Relaxed structures from a DFT study of Ga on Mo's site in MoS2 (R3m)

They can include metastable forms and reference structures, such as a clean host or a free molecule. Learned potentials proposed many of the starting structures, and made any amorphous part.

A periodic cell (GaMo15S32, charge -1, atomic moments summing to 1.7 μB), relaxed in r2SCAN+rVV10:
48
Lattice="6.3508 -3.6667 -6.1949 0 7.3333 -6.1949 6.3508 3.6667 6.1949" pbc="T T T"
S 4.765 0.969 -7.771
S 7.945 0.968 -7.771
S 6.354 3.681 -7.754
S 6.352 -1.729 -7.745
S 1.616 6.388 -7.728
S 11.092 6.39 -7.729
Ga 6.352 -3.662 -6.186
Mo 4.759 -0.817 -6.203
Mo 7.952 -0.82 -6.203
Mo 3.191 1.85 -6.2
Mo 9.52 1.849 -6.2
Mo 6.355 1.854 -6.201
Mo 4.768 4.584 -6.199
Mo 7.942 4.585 -6.199
Mo 3.242 7.294 -6.196
Mo 6.355 7.33 -6.198
Mo 9.465 7.292 -6.197
S 6.353 -1.729 -4.658
S 1.624 6.382 -4.654
S 11.084 6.384 -4.655
S 4.766 0.967 -4.629
S 7.945 0.965 -4.63
S 3.192 3.656 -4.628
S 6.355 3.679 -4.645
S 9.518 3.656 -4.627
S 4.789 6.406 -4.629
S 7.92 6.405 -4.628
S 4.786 -0.925 -1.57
S 7.921 -0.926 -1.571
S 6.353 1.834 -1.558
S 4.763 4.575 -1.555
S 7.945 4.576 -1.554
S 3.169 7.327 -1.572
S 6.353 7.312 -1.553
S 9.539 7.327 -1.572
S 3.158 1.826 -1.541
S 9.55 1.825 -1.541
Mo 4.765 2.742 -0.002
Mo 7.944 2.743 -0.003
Mo 6.355 5.486 0
Mo 4.751 8.175 -0.001
Mo 7.959 8.176 0
S 3.156 1.827 1.534
S 9.553 1.827 1.532
S 6.355 1.834 1.554
S 4.761 4.573 1.552
S 7.949 4.574 1.552
S 6.354 7.311 1.55

A periodic cell (GaMo15S32, charge +1, atomic moments summing to 1.7 μB), relaxed in r2SCAN+rVV10:
48
Lattice="6.3508 -3.6667 -6.1949 0 7.3333 -6.1949 6.3508 3.6667 6.1949" pbc="T T T"
Ga 6.376 3.632 -12.085
S 4.755 0.982 -7.772
S 7.89 6.395 -7.779
S 6.366 -1.733 -7.731
S 3.162 3.683 -7.736
S 6.334 3.682 -7.749
S 4.747 6.418 -7.739
S 11.064 6.377 -7.707
S 1.513 6.461 -7.603
Mo 4.786 -0.833 -6.241
Mo 7.97 -0.836 -6.195
Mo 6.354 1.851 -6.199
Mo 11.061 4.515 -6.18
Mo 4.76 4.587 -6.18
Mo 7.931 4.58 -6.198
Mo 9.449 7.272 -6.24
Mo 1.623 4.537 -6.136
Mo 3.24 7.327 -6.139
S 6.36 -1.708 -4.624
S 4.76 0.941 -4.646
S 7.946 0.959 -4.626
S 3.204 3.632 -4.604
S 9.495 3.638 -4.619
S 6.352 3.673 -4.636
S 11.002 6.342 -4.599
S 4.809 6.413 -4.606
S 7.92 6.406 -4.633
S 1.706 6.346 -4.51
S 6.351 1.833 -1.566
S 9.56 1.817 -1.579
S 1.6 4.622 -1.567
S 4.775 4.577 -1.551
S 7.936 4.581 -1.562
S 3.161 7.312 -1.564
S 3.174 1.821 -1.526
S 6.36 7.341 -1.521
Mo 6.356 0.004 -0.002
Mo 4.778 2.746 0.006
Mo 7.955 2.737 -0.021
Mo 3.178 5.5 0.002
Mo 6.359 5.488 0.01
Mo 9.522 5.503 0
S 9.57 1.807 1.498
S 6.378 1.836 1.555
S 3.184 1.855 1.57
S 4.773 4.574 1.565
S 7.947 4.555 1.556
S 6.341 7.313 1.576

A periodic cell (GaMo15S32, charge +3), relaxed in r2SCAN+rVV10:
48
Lattice="6.3508 -3.6667 -6.1949 0 7.3333 -6.1949 6.3508 3.6667 6.1949" pbc="T T T"
S 6.355 -1.734 -7.761
S 4.755 0.958 -7.761
S 6.35 3.671 -7.755
S 11.05 6.389 -7.761
S 3.187 3.653 -7.747
S 1.647 6.396 -7.736
Ga 6.356 -3.63 -6.171
Mo 4.759 -0.842 -6.205
Mo 7.951 -0.842 -6.197
Mo 6.355 1.844 -6.195
Mo 1.642 4.555 -6.186
Mo 4.774 4.582 -6.193
Mo 7.936 4.581 -6.199
Mo 11.068 4.556 -6.204
Mo 3.259 7.295 -6.189
Mo 9.45 7.295 -6.217
S 6.353 -1.741 -4.639
S 4.752 0.95 -4.635
S 7.957 0.954 -4.633
S 3.194 3.641 -4.636
S 9.519 3.649 -4.644
S 6.357 3.673 -4.637
S 1.676 6.378 -4.619
S 4.807 6.411 -4.619
S 7.915 6.411 -4.629
S 11.042 6.384 -4.642
S 4.794 -0.925 -1.571
S 7.902 -0.927 -1.581
S 6.35 1.839 -1.577
S 9.545 1.832 -1.561
S 1.602 4.62 -1.564
S 4.777 4.569 -1.567
S 7.93 4.572 -1.569
S 3.166 7.312 -1.559
S 6.358 7.345 -1.552
S 3.161 1.826 -1.546
Mo 6.355 0.022 -0.003
Mo 4.772 2.738 -0.004
Mo 7.938 2.737 -0.01
Mo 3.196 5.489 -0.004
Mo 6.355 5.504 -0.008
Mo 9.513 5.489 -0.003
S 3.166 1.833 1.548
S 9.545 1.827 1.533
S 6.351 7.341 1.545
S 6.358 1.841 1.566
S 4.783 4.571 1.558
S 7.926 4.568 1.556

A periodic cell (GaMo15S32, atomic moments summing to 2.6 μB), relaxed in r2SCAN+rVV10:
48
Lattice="6.3508 -3.6667 -6.1949 0 7.3333 -6.1949 6.3508 3.6667 6.1949" pbc="T T T"
S 4.762 0.953 -7.768
S 3.201 3.653 -7.767
S 6.354 3.672 -7.755
S 6.354 -1.755 -7.746
S 1.639 6.389 -7.737
S 11.07 6.389 -7.737
Ga 6.353 -3.658 -6.186
Mo 4.75 -0.839 -6.201
Mo 7.96 -0.838 -6.201
Mo 3.184 1.837 -6.199
Mo 6.355 1.844 -6.2
Mo 1.65 4.534 -6.196
Mo 11.059 4.534 -6.197
Mo 4.775 4.583 -6.199
Mo 7.935 4.583 -6.199
Mo 3.255 7.308 -6.197
Mo 6.355 7.33 -6.198
Mo 9.454 7.308 -6.198
S 6.355 -1.759 -4.657
S 4.763 0.952 -4.63
S 7.946 0.952 -4.63
S 3.204 3.649 -4.628
S 9.505 3.649 -4.628
S 6.355 3.671 -4.643
S 1.648 6.382 -4.647
S 4.794 6.408 -4.626
S 7.915 6.408 -4.625
S 11.059 6.381 -4.646
S 4.791 -0.924 -1.573
S 7.917 -0.924 -1.573
S 6.354 1.835 -1.56
S 1.595 4.62 -1.574
S 4.77 4.582 -1.559
S 7.937 4.582 -1.559
S 3.156 7.32 -1.572
S 3.17 1.833 -1.545
S 9.538 1.833 -1.545
S 6.354 7.344 -1.544
Mo 4.771 2.75 -0.003
Mo 7.938 2.749 -0.003
Mo 3.175 5.504 -0.005
Mo 6.355 5.498 -0.002
S 3.169 1.834 1.539
S 9.54 1.834 1.538
S 6.354 7.344 1.539
S 6.354 1.834 1.556
S 4.77 4.581 1.555
S 7.939 4.581 1.555

A periodic cell (GaMo15S32, charge +2, atomic moments summing to 0.9 μB), relaxed in r2SCAN+rVV10:
48
Lattice="6.3508 -3.6667 -6.1949 0 7.3333 -6.1949 6.3508 3.6667 6.1949" pbc="T T T"
Ga 6.425 3.593 -11.731
S 6.341 3.689 -7.758
S 4.746 6.406 -7.753
S 6.358 -1.704 -7.749
S 11.141 6.442 -7.632
S 1.453 6.499 -7.49
Mo 4.772 -0.833 -6.259
Mo 7.936 -0.826 -6.238
Mo 6.352 1.856 -6.213
Mo 11.088 4.527 -6.156
Mo 4.762 4.586 -6.184
Mo 7.937 4.583 -6.202
Mo 9.471 7.28 -6.238
Mo 1.614 4.521 -6.106
Mo 3.251 7.287 -6.148
S 4.756 0.941 -4.662
S 7.951 0.958 -4.654
S 6.352 -1.651 -4.601
S 3.217 3.609 -4.602
S 9.497 3.633 -4.623
S 6.358 3.671 -4.644
S 4.825 6.406 -4.607
S 7.917 6.413 -4.644
S 10.956 6.318 -4.52
S 1.81 6.284 -4.415
S 7.908 -0.931 -1.583
S 6.342 1.83 -1.59
S 9.553 1.82 -1.593
S 1.605 4.643 -1.58
S 4.775 4.571 -1.571
S 7.929 4.579 -1.577
S 11.099 4.653 -1.589
S 3.193 7.339 -1.555
S 3.144 1.8 -1.547
S 6.361 7.346 -1.514
S 9.495 7.359 -1.534
Mo 6.344 0.012 -0.015
Mo 4.765 2.735 -0.018
Mo 7.943 2.733 -0.038
Mo 3.191 5.502 -0.012
Mo 6.354 5.482 0.003
Mo 9.516 5.499 -0.011
S 3.158 1.842 1.539
S 6.363 1.839 1.542
S 9.557 1.822 1.49
S 7.941 4.544 1.545
S 4.768 4.554 1.55
S 6.34 7.278 1.595

A periodic cell (GaMo15S32, charge -3), relaxed in r2SCAN+rVV10:
48
Lattice="6.3508 -3.6667 -6.1949 0 7.3333 -6.1949 6.3508 3.6667 6.1949" pbc="T T T"
S 4.769 0.943 -7.755
S 7.934 0.944 -7.755
S 3.205 3.655 -7.752
S 9.498 3.655 -7.752
S 6.352 -1.77 -7.711
S 6.351 3.669 -7.737
S 1.623 6.389 -7.697
S 4.785 6.408 -7.746
S 7.919 6.407 -7.745
S 11.078 6.387 -7.699
Ga 6.35 -3.654 -6.18
Mo 4.729 -0.843 -6.179
Mo 7.976 -0.842 -6.178
Mo 3.21 1.848 -6.181
Mo 6.352 1.837 -6.184
Mo 9.495 1.848 -6.18
Mo 1.642 4.514 -6.178
Mo 11.063 4.513 -6.178
Mo 4.772 4.579 -6.181
Mo 7.933 4.579 -6.181
Mo 3.257 7.326 -6.175
Mo 6.353 7.306 -6.177
Mo 9.449 7.326 -6.175
S 1.628 6.384 -4.653
S 11.077 6.384 -4.653
S 6.352 -1.771 -4.65
S 4.771 0.945 -4.606
S 7.933 0.946 -4.606
S 3.207 3.651 -4.607
S 6.352 3.667 -4.627
S 9.497 3.652 -4.606
S 4.788 6.404 -4.608
S 7.918 6.404 -4.608
S 3.176 1.83 -1.522
S 6.351 1.829 -1.527
S 9.526 1.83 -1.523
S 4.757 4.587 -1.529
S 7.945 4.587 -1.53
S 6.351 7.336 -1.523
Mo 4.762 2.748 0.02
Mo 7.943 2.749 0.019
Mo 6.352 5.501 0.019
S 3.175 1.83 1.561
S 6.352 1.828 1.568
S 9.529 1.83 1.559
S 4.755 4.588 1.569
S 7.949 4.587 1.568
S 6.352 7.338 1.555

A periodic cell (GaMo15S32, charge -2, atomic moments summing to 0.9 μB), relaxed in r2SCAN+rVV10:
48
Lattice="6.3508 -3.6667 -6.1949 0 7.3333 -6.1949 6.3508 3.6667 6.1949" pbc="T T T"
S 4.769 0.959 -7.772
S 7.939 0.959 -7.772
S 3.202 3.656 -7.772
S 6.353 3.681 -7.754
S 6.355 -1.742 -7.732
S 1.616 6.379 -7.723
S 11.091 6.378 -7.724
Mo 4.753 -0.834 -6.202
Mo 7.959 -0.835 -6.202
Mo 3.206 1.85 -6.199
Mo 6.355 1.851 -6.202
Mo 9.504 1.851 -6.199
Mo 1.64 4.509 -6.196
Mo 11.069 4.508 -6.195
Mo 4.768 4.585 -6.2
Mo 7.942 4.585 -6.199
Mo 3.252 7.325 -6.197
Mo 6.355 7.315 -6.198
Mo 9.457 7.322 -6.197
S 6.355 -1.744 -4.671
S 1.625 6.375 -4.662
S 11.083 6.374 -4.661
S 4.771 0.957 -4.628
S 7.938 0.957 -4.628
S 3.206 3.652 -4.623
S 6.354 3.68 -4.646
S 9.502 3.651 -4.623
S 4.785 6.41 -4.63
S 7.924 6.409 -4.629
S 4.782 -0.921 -1.569
S 7.925 -0.922 -1.569
S 3.154 7.323 -1.577
S 3.168 1.829 -1.547
S 6.354 1.833 -1.548
S 9.541 1.828 -1.546
S 4.759 4.586 -1.549
S 7.948 4.586 -1.55
S 6.353 7.33 -1.541
Mo 4.759 2.748 -0.002
Mo 7.951 2.748 -0.002
Mo 6.355 5.495 0.001
Ga 6.354 10.985 0.005
S 3.167 1.83 1.54
S 6.355 1.832 1.544
S 9.544 1.829 1.538
S 4.757 4.584 1.549
S 7.952 4.583 1.549
S 6.354 7.33 1.539

A periodic cell (GaMo15S32, charge +1, atomic moments summing to 1.7 μB), relaxed in r2SCAN+rVV10:
48
Lattice="6.3508 -3.6667 -6.1949 0 7.3333 -6.1949 6.3508 3.6667 6.1949" pbc="T T T"
Ga 6.488 3.722 -11.978
S 6.332 3.667 -7.79
S 6.371 -1.79 -7.685
S 1.469 6.46 -7.578
Mo 4.786 -0.836 -6.25
Mo 7.937 4.571 -6.253
Mo 7.981 -0.839 -6.183
Mo 6.362 1.844 -6.229
Mo 1.626 4.521 -6.162
Mo 4.767 4.579 -6.213
Mo 3.244 7.314 -6.141
S 4.76 0.95 -4.672
S 6.37 3.672 -4.676
S 9.517 3.653 -4.681
S 7.955 6.402 -4.699
S 11.047 6.352 -4.706
S 6.358 -1.642 -4.573
S 7.963 0.98 -4.646
S 3.215 3.618 -4.637
S 4.833 6.401 -4.633
S 1.749 6.306 -4.489
S 4.73 -0.919 -1.569
S 7.874 -0.946 -1.64
S 6.347 1.824 -1.604
S 9.576 1.829 -1.63
S 1.602 4.589 -1.587
S 4.779 4.558 -1.588
S 7.946 4.571 -1.604
S 11.119 4.633 -1.605
S 3.158 7.288 -1.621
S 6.381 7.325 -1.574
S 9.518 7.346 -1.573
S 4.678 10.009 -1.625
S 3.166 1.807 -1.529
Mo 9.474 -0.078 -0.144
Mo 7.96 2.724 -0.067
Mo 4.723 8.18 -0.069
Mo 6.358 -0.003 -0.042
Mo 4.785 2.736 -0.018
Mo 3.186 5.493 -0.038
Mo 6.366 5.477 -0.035
Mo 9.53 5.496 -0.035
S 9.573 1.786 1.445
S 6.395 1.824 1.519
S 7.951 4.542 1.513
S 4.784 4.572 1.528
S 6.334 7.302 1.525
S 3.204 1.851 1.564

A periodic cell (GaMo15S32, charge +1, atomic moments summing to 1.7 μB), relaxed in r2SCAN+rVV10:
48
Lattice="6.3508 -3.6667 -6.1949 0 7.3333 -6.1949 6.3508 3.6667 6.1949" pbc="T T T"
Ga 6.216 3.605 -11.704
S 6.325 -1.715 -7.758
S 6.373 3.695 -7.788
S 1.646 6.373 -7.748
S 11.336 6.555 -7.438
Mo 7.903 -0.828 -6.306
Mo 4.728 -0.824 -6.222
Mo 6.346 1.863 -6.241
Mo 1.635 4.525 -6.217
Mo 4.773 4.588 -6.243
Mo 7.941 4.6 -6.205
Mo 11.08 4.541 -6.117
Mo 9.456 7.337 -6.117
S 7.938 0.941 -4.695
S 4.751 0.979 -4.662
S 3.209 3.648 -4.66
S 6.34 3.679 -4.673
S 4.767 6.42 -4.691
S 6.341 -1.641 -4.619
S 9.475 3.615 -4.623
S 1.732 6.329 -4.611
S 7.86 6.42 -4.621
S 10.871 6.286 -4.385
S 4.821 -0.93 -1.629
S 7.988 -0.901 -1.561
S 3.135 1.828 -1.643
S 6.353 1.839 -1.606
S 4.762 4.596 -1.605
S 7.919 4.582 -1.585
S 11.095 4.623 -1.598
S 1.592 4.67 -1.624
S 9.53 7.322 -1.598
S 3.207 7.387 -1.555
S 9.531 1.815 -1.539
S 6.324 7.361 -1.539
Mo 3.231 -0.061 -0.119
Mo 4.738 2.743 -0.075
Mo 6.352 0.011 -0.041
Mo 7.919 2.754 -0.024
Mo 3.178 5.514 -0.039
Mo 6.338 5.493 -0.022
Mo 9.518 5.509 -0.035
S 3.117 1.81 1.428
S 6.304 1.845 1.512
S 4.745 4.552 1.514
S 7.922 4.581 1.531
S 9.505 1.882 1.556
S 6.368 7.302 1.559

A periodic cell (GaMo31S64, charge +1, atomic moments summing to 1.7 μB), relaxed in r2SCAN+rVV10:
96
Lattice="-12.7017 0 0 -6.3508 -11 0 -6.3508 -3.6667 12.3898" pbc="T T T"
Ga -19.035 -11.004 0.155
S -15.894 -9.166 1.528
S -12.71 -9.159 1.544
S -9.527 -9.162 1.527
S -14.295 -6.414 1.544
S -11.125 -6.415 1.544
S -4.766 -6.388 1.549
S -12.708 -3.653 1.533
S -6.351 -3.665 1.543
S -6.358 -9.088 1.564
S -7.947 -6.386 1.551
S -9.5 -3.687 1.557
S -3.201 -3.678 1.552
S -11.027 -0.965 1.587
S -7.907 -0.925 1.557
S -4.792 -0.922 1.555
S -1.655 -0.946 1.571
S -19.057 -10.994 4.665
S -15.879 -10.993 4.665
S -12.704 -10.992 4.666
S -9.531 -10.993 4.666
S -17.467 -8.243 4.666
S -14.293 -8.245 4.668
S -11.117 -8.246 4.668
S -7.945 -8.244 4.667
S -15.88 -5.496 4.663
S -12.705 -5.496 4.667
S -9.531 -5.498 4.666
S -6.355 -5.497 4.662
S -14.294 -2.747 4.664
S -11.118 -2.748 4.665
S -7.943 -2.745 4.662
S -4.766 -2.744 4.662
Mo -19.058 -12.83 6.216
Mo -15.882 -12.829 6.215
Mo -12.706 -12.829 6.215
Mo -9.531 -12.829 6.216
Mo -17.469 -10.078 6.217
Mo -14.293 -10.079 6.22
Mo -11.118 -10.079 6.221
Mo -7.944 -10.079 6.219
Mo -15.882 -7.327 6.219
Mo -12.705 -7.329 6.22
Mo -9.53 -7.329 6.221
Mo -6.356 -7.328 6.217
Mo -14.295 -4.58 6.218
Mo -11.118 -4.58 6.219
Mo -7.943 -4.58 6.216
Mo -4.768 -4.579 6.215
S -19.055 -10.998 7.768
S -15.881 -10.998 7.769
S -12.705 -11.001 7.771
S -9.529 -10.999 7.772
S -17.469 -8.245 7.77
S -14.294 -8.245 7.77
S -11.117 -8.246 7.773
S -7.94 -8.245 7.773
S -15.884 -5.494 7.771
S -12.706 -5.495 7.77
S -9.526 -5.494 7.771
S -6.354 -5.495 7.77
S -14.294 -2.747 7.769
S -11.117 -2.746 7.768
S -7.941 -2.747 7.766
S -4.768 -2.748 7.768
S -22.245 -12.837 10.833
S -19.062 -12.825 10.821
S -15.873 -12.833 10.836
S -20.643 -10.079 10.821
S -17.477 -10.078 10.822
S -14.301 -10.054 10.811
S -11.117 -10.052 10.81
S -19.054 -7.314 10.838
S -15.862 -7.343 10.817
S -12.705 -7.327 10.82
S -9.548 -7.338 10.812
S -14.269 -4.588 10.815
S -11.137 -4.584 10.812
S -12.708 -12.809 10.861
S -17.439 -4.595 10.873
S -7.95 -4.581 10.868
Mo -19.055 -14.661 12.376
Mo -20.647 -11.912 12.376
Mo -17.472 -11.912 12.374
Mo -14.308 -11.844 12.374
Mo -11.109 -11.842 12.369
Mo -19.06 -9.161 12.379
Mo -15.883 -9.162 12.376
Mo -12.707 -9.156 12.373
Mo -9.529 -9.163 12.375
Mo -17.411 -6.457 12.387
Mo -7.997 -6.455 12.376
Mo -14.284 -6.417 12.378
Mo -11.123 -6.415 12.375
Mo -15.809 -3.69 12.384
Mo -9.598 -3.684 12.378

A periodic cell (GaMo31S64, charge -1, atomic moments summing to 1.7 μB), relaxed in r2SCAN+rVV10:
96
Lattice="-12.7017 0 0 -6.3508 -11 0 -6.3508 -3.6667 12.3898" pbc="T T T"
Mo -12.701 -10.998 0
Ga -6.352 -10.994 0.012
Mo -14.29 -8.249 0.001
Mo -11.111 -8.248 0.001
Mo -12.701 -5.506 0.002
Mo -9.516 -5.481 0
Mo -6.349 -5.473 -0.001
Mo -3.183 -5.48 0.001
Mo -14.298 -2.81 0.004
Mo -11.104 -2.809 0.004
Mo -7.934 -2.744 0
Mo -4.766 -2.743 0
Mo -9.464 -0.03 0.001
Mo -3.24 -0.032 0.001
S -15.896 -9.168 1.538
S -9.505 -9.168 1.537
S -6.352 -9.07 1.541
S -11.077 -0.933 1.544
S -1.626 -0.932 1.544
S -12.701 -9.16 1.557
S -14.294 -6.418 1.555
S -11.108 -6.417 1.555
S -7.94 -6.361 1.572
S -4.759 -6.364 1.571
S -12.702 -3.68 1.558
S -9.516 -3.667 1.566
S -6.35 -3.651 1.557
S -3.184 -3.668 1.566
S -7.914 -0.922 1.568
S -4.788 -0.923 1.57
S -19.052 -10.991 4.637
S -15.877 -10.992 4.638
S -12.701 -10.992 4.64
S -9.526 -10.992 4.638
S -17.465 -8.24 4.638
S -14.291 -8.242 4.638
S -11.112 -8.242 4.638
S -7.938 -8.24 4.638
S -15.877 -5.491 4.64
S -12.701 -5.491 4.638
S -9.525 -5.491 4.64
S -6.35 -5.491 4.642
S -14.289 -2.741 4.639
S -11.113 -2.741 4.638
S -7.938 -2.742 4.641
S -4.763 -2.741 4.641
Mo -19.052 -12.824 6.193
Mo -15.877 -12.825 6.194
Mo -12.701 -12.825 6.196
Mo -9.526 -12.825 6.194
Mo -17.464 -10.075 6.192
Mo -14.289 -10.075 6.193
Mo -11.114 -10.076 6.193
Mo -7.938 -10.075 6.192
Mo -15.877 -7.324 6.194
Mo -12.701 -7.325 6.191
Mo -9.525 -7.324 6.194
Mo -6.351 -7.325 6.194
Mo -14.289 -4.574 6.193
Mo -11.113 -4.574 6.193
Mo -7.938 -4.575 6.196
Mo -4.763 -4.574 6.196
S -19.052 -10.991 7.747
S -15.877 -10.991 7.749
S -12.702 -10.991 7.749
S -9.526 -10.991 7.749
S -17.464 -8.242 7.749
S -14.289 -8.241 7.746
S -11.115 -8.241 7.746
S -7.939 -8.242 7.749
S -15.877 -5.491 7.75
S -12.702 -5.492 7.746
S -9.526 -5.491 7.75
S -14.289 -2.741 7.749
S -11.114 -2.741 7.749
S -6.351 -5.492 7.752
S -7.938 -2.741 7.752
S -4.763 -2.741 7.752
S -19.051 -12.825 10.835
S -20.644 -10.084 10.839
S -17.46 -10.083 10.839
S -14.292 -10.027 10.817
S -11.109 -10.03 10.818
S -19.053 -7.346 10.838
S -15.87 -7.332 10.827
S -12.701 -7.317 10.833
S -9.532 -7.332 10.827
S -14.266 -4.588 10.824
S -11.138 -4.59 10.822
S -22.245 -12.835 10.853
S -15.857 -12.835 10.854
S -12.703 -12.739 10.851
S -17.434 -4.596 10.859
S -7.97 -4.595 10.858
Mo -14.3 -11.807 12.388
Mo -11.1 -11.811 12.388

A periodic cell (GaMo31S64, atomic moments summing to 2.6 μB), relaxed in r2SCAN+rVV10:
96
Lattice="-12.7017 0 0 -6.3508 -11 0 -6.3508 -3.6667 12.3898" pbc="T T T"
Ga -19.05 -10.993 0.011
Mo -14.29 -8.246 -0.001
Mo -11.116 -8.247 -0.001
Mo -12.704 -5.499 0
Mo -9.522 -5.494 -0.001
Mo -3.181 -5.494 -0.001
Mo -11.057 -2.795 0
Mo -7.932 -2.75 -0.001
Mo -4.771 -2.751 -0.001
Mo -1.647 -2.796 0.001
Mo -9.456 -0.024 0
Mo -6.352 -0.002 -0.001
Mo -3.245 -0.025 0
S -15.889 -9.169 1.54
S -9.515 -9.167 1.54
S -6.351 -9.105 1.549
S -12.701 -3.655 1.542
S -12.703 -9.163 1.556
S -14.289 -6.416 1.556
S -11.118 -6.417 1.556
S -7.942 -6.385 1.566
S -4.761 -6.385 1.567
S -9.502 -3.682 1.568
S -6.351 -3.663 1.557
S -3.198 -3.681 1.569
S -11.061 -0.948 1.554
S -7.912 -0.925 1.568
S -4.788 -0.924 1.568
S -1.637 -0.945 1.554
S -19.052 -10.997 4.642
S -15.876 -10.998 4.642
S -12.701 -10.997 4.641
S -9.526 -10.998 4.642
S -17.465 -8.246 4.642
S -14.29 -8.248 4.64
S -11.112 -8.248 4.64
S -7.938 -8.246 4.642
S -15.877 -5.497 4.641
S -12.701 -5.495 4.641
S -9.525 -5.497 4.642
S -6.351 -5.497 4.644
S -14.29 -2.748 4.642
S -11.113 -2.748 4.643
S -7.938 -2.748 4.644
S -4.763 -2.748 4.644
Mo -19.053 -12.831 6.195
Mo -15.877 -12.831 6.196
Mo -12.702 -12.83 6.196
Mo -9.527 -12.831 6.196
Mo -17.465 -10.08 6.195
Mo -14.29 -10.08 6.195
Mo -11.115 -10.08 6.195
Mo -7.94 -10.08 6.195
Mo -15.878 -7.329 6.195
Mo -12.702 -7.33 6.193
Mo -9.527 -7.329 6.196
Mo -6.351 -7.33 6.196
Mo -14.29 -4.581 6.195
Mo -11.114 -4.581 6.196
Mo -7.939 -4.581 6.197
Mo -4.763 -4.581 6.197
S -19.053 -10.998 7.748
S -12.702 -10.997 7.75
S -14.289 -8.247 7.748
S -11.115 -8.247 7.748
S -12.702 -5.499 7.748
S -15.877 -10.997 7.75
S -9.527 -10.997 7.75
S -17.465 -8.247 7.75
S -7.939 -8.247 7.751
S -15.877 -5.498 7.751
S -9.526 -5.497 7.751
S -6.351 -5.497 7.753
S -14.29 -2.748 7.751
S -11.114 -2.748 7.751
S -7.938 -2.748 7.752
S -4.764 -2.748 7.752
S -22.237 -12.836 10.847
S -19.053 -12.829 10.834
S -15.867 -12.835 10.848
S -12.701 -12.771 10.838
S -20.638 -10.082 10.834
S -17.469 -10.083 10.835
S -14.293 -10.05 10.821
S -11.111 -10.05 10.82
S -19.051 -7.322 10.849
S -15.855 -7.347 10.822
S -12.701 -7.328 10.832
S -9.547 -7.345 10.822
S -17.42 -4.608 10.846
S -14.264 -4.592 10.822
S -11.137 -4.59 10.822
S -7.978 -4.605 10.847
Mo -14.3 -11.84 12.386
Mo -11.103 -11.837 12.386
Mo -12.702 -9.152 12.388

A periodic cell (GaMo31S64, charge -3), relaxed in r2SCAN+rVV10:
96
Lattice="-12.7017 0 0 -6.3508 -11 0 -6.3508 -3.6667 12.3898" pbc="T T T"
Ga -6.349 -10.989 0.003
Mo -14.29 -8.248 0.008
Mo -11.114 -8.248 0.007
Mo -7.971 -8.171 0.007
Mo -4.731 -8.173 0.007
Mo -12.702 -5.498 0.008
Mo -9.499 -5.481 0.005
Mo -6.351 -5.491 0.004
Mo -3.201 -5.484 0.005
Mo -11.065 -2.812 0.008
Mo -7.932 -2.751 0.004
Mo -4.771 -2.752 0.004
Mo -1.636 -2.812 0.008
Mo -9.448 -0.008 0.008
Mo -6.353 -0.025 0.005
Mo -3.256 -0.008 0.007
S -15.881 -9.167 1.546
S -9.524 -9.168 1.546
S -6.354 -9.12 1.534
S -12.703 -3.661 1.547
S -11.08 -0.939 1.535
S -1.618 -0.932 1.532
S -12.702 -9.171 1.555
S -14.295 -6.412 1.555
S -11.108 -6.411 1.555
S -7.938 -6.386 1.577
S -4.763 -6.388 1.576
S -9.501 -3.677 1.578
S -6.351 -3.665 1.558
S -3.199 -3.678 1.575
S -7.916 -0.928 1.577
S -4.787 -0.927 1.575
S -19.052 -10.998 4.63
S -15.877 -11 4.633
S -12.701 -10.998 4.636
S -9.525 -11 4.633
S -17.465 -8.247 4.634
S -14.29 -8.249 4.634
S -11.113 -8.248 4.634
S -7.938 -8.247 4.634
S -15.877 -5.498 4.635
S -12.701 -5.497 4.634
S -9.525 -5.498 4.637
S -6.351 -5.497 4.639
S -14.29 -2.747 4.633
S -11.113 -2.748 4.634
S -7.938 -2.748 4.639
S -4.763 -2.748 4.639
Mo -15.878 -12.831 6.192
Mo -12.703 -12.831 6.194
Mo -17.465 -10.082 6.189
Mo -14.29 -10.082 6.19
Mo -11.114 -10.081 6.191
Mo -7.939 -10.082 6.189
Mo -15.878 -7.33 6.191
Mo -12.701 -7.332 6.189
Mo -9.527 -7.331 6.192
Mo -6.351 -7.331 6.191
Mo -14.291 -4.582 6.191
Mo -11.114 -4.581 6.191
Mo -7.94 -4.581 6.195
Mo -4.762 -4.582 6.194
Mo -12.702 -1.831 6.189
Mo -3.176 -1.831 6.191
S -19.053 -10.998 7.746
S -15.878 -10.998 7.748
S -12.702 -10.998 7.749
S -9.526 -10.998 7.748
S -17.465 -8.248 7.748
S -14.289 -8.248 7.746
S -11.115 -8.248 7.746
S -7.939 -8.249 7.748
S -12.702 -5.499 7.746
S -14.289 -2.748 7.748
S -11.115 -2.748 7.749
S -15.878 -5.498 7.751
S -9.526 -5.497 7.751
S -6.351 -5.498 7.753
S -7.939 -2.748 7.754
S -4.764 -2.748 7.753
S -19.053 -12.836 10.849
S -20.644 -10.079 10.849
S -17.459 -10.079 10.848
S -14.288 -10.055 10.823
S -11.113 -10.057 10.824
S -15.854 -7.342 10.823
S -12.701 -7.331 10.841
S -9.547 -7.343 10.826
S -14.269 -4.593 10.825
S -11.135 -4.592 10.826
S -22.23 -12.834 10.858
S -15.876 -12.834 10.858
S -12.704 -12.786 10.868
S -19.053 -7.329 10.859
S -17.431 -4.604 10.871
S -7.967 -4.599 10.874
